Relaxed structures: PtI2

Films of PtI2 with (010) faces were cut to different thicknesses. Each has the bulk's composition, and bare surfaces. The in-plane lattice was held at the bulk's, and all atoms relaxed.

The (010) surface of PtI2 (P21/c), 8.5 Å film, relaxed in PBEsol (Quantum ESPRESSO):
12
Lattice="6.8502 0.0104 0 -1.7312 6.4861 0 0 0 20.0175" pbc="T T F"
I 0.791 3.42 7.101
I 3.462 6.319 7.101
Pt -1.298 4.865 7.284
I 1.804 0.023 9.066
I 4.18 3.23 9.067
Pt 2.127 4.869 9.054
Pt 2.992 1.627 10.964
I 0.939 3.267 10.95
I 3.315 6.473 10.951
Pt -0.433 1.622 12.733
I 1.657 0.178 12.917
I 4.328 3.077 12.917

The (010) surface of PtI2 (P21/c), 17.0 Å film, relaxed in PBEsol (Quantum ESPRESSO):
24
Lattice="6.8502 0.0104 0 -1.7312 6.4861 0 0 0 28.5259" pbc="T T F"
I 3.558 6.408 6.758
I 0.744 3.422 7.279
Pt 5.407 4.769 7.283
I 4.11 3.273 8.926
Pt 2.101 4.907 8.967
I 1.771 0.002 9.288
I 3.25 6.36 10.835
Pt 3.014 1.548 11.067
I 0.837 2.976 11.38
I 4.278 3.003 12.919
Pt -0.416 1.563 13.2
I -0.154 6.42 13.473
I 5.273 0.077 15.053
Pt 5.535 4.934 15.326
I 0.841 3.493 15.606
I 4.282 3.52 17.146
Pt 2.105 4.948 17.459
I 1.869 0.137 17.691
I 5.079 0.008 19.238
Pt 3.018 1.59 19.559
I 1.009 3.224 19.6
Pt -0.288 1.728 21.243
I 4.375 3.074 21.247
I 1.561 0.089 21.768
